Be2Zn4Se2Te3S (Cm)

This crystal was derived from BeZn2SeTe2 (P3m1; itself made from ZnTe by substitution) by replacing 25% of the Te by S in an ordered pattern.

The geometry is from HSE06 (420 eV cutoff) under symmetry constraints. Single-point runs followed with r2SCAN+SOC. Values from r2SCAN follow a separate relaxation.

Computing times, on virtual CPUs of a shared AMD EPYC server
Method | k-points | One run
HSE06 | 4×4×4 | 3.6 min on 4 CPUs
r2SCAN | 6×6×6 | 3.1 min on 2 CPUs
r2SCAN+SOC | 6×6×6 | 4.7 min on 6 CPUs
One run is the wall time to compute the 12-atom cell from scratch, at fixed geometry with those k-points, plus any analysis of its bands, orbitals and charges, which differs between methods. Semilocal runs correct the energies, forces and stresses of HSE06 for a coarse k-mesh, and a single run's time leaves them out.

The formation energy's elemental references include the S8 molecule. The HSE06 k-mesh is coarse, which can put its gap about 0.05 eV off.

Property | Method and value
Band gap (eV) | HSE06 gives 2.13, r2SCAN gives 1.67, r2SCAN+SOC gives 1.48
Formation energy (eV/atom) | HSE06 gives −0.713, r2SCAN gives −0.689
Volume per atom (Å³) | HSE06 gives 23.22, r2SCAN gives 23.05
Harmonic-mean electron mass (m_e) | r2SCAN gives 0.173
Harmonic-mean hole mass (m_e) | r2SCAN gives 0.30

In HSE06 the gap is direct in this ordered cell.

At 0 K, HSE06 finds no imaginary vibration at the zone centre.

data_Be2Zn4Se2Te3S
_symmetry_space_group_name_H-M 'Cm'
_symmetry_Int_Tables_number 8
_cell_length_a 20.935
_cell_length_b 4.038
_cell_length_c 6.992
_cell_angle_alpha 90
_cell_angle_beta 109.45
_cell_angle_gamma 90
loop_
_atom_site_label
_atom_site_fract_x
_atom_site_fract_y
_atom_site_fract_z
Be1 0.9084 0 0.2388
Be2 0.4106 0 0.7452
Zn1 0.0856 0 0.7303
Zn2 0.5833 0 0.2752
Zn3 0.7496 0 0.7472
Zn4 0.2605 0 0.2623
Se1 0.797 0 0.1253
Se2 0.2971 0 0.635
S1 0.6286 0 0.6307
Te1 0.1288 0 0.1278
Te2 0.4501 0 0.1192
Te3 0.9505 0 0.613

Be has 1 Se at 2.20 to 2.24 and 3 Te at 2.45 to 2.48 Å.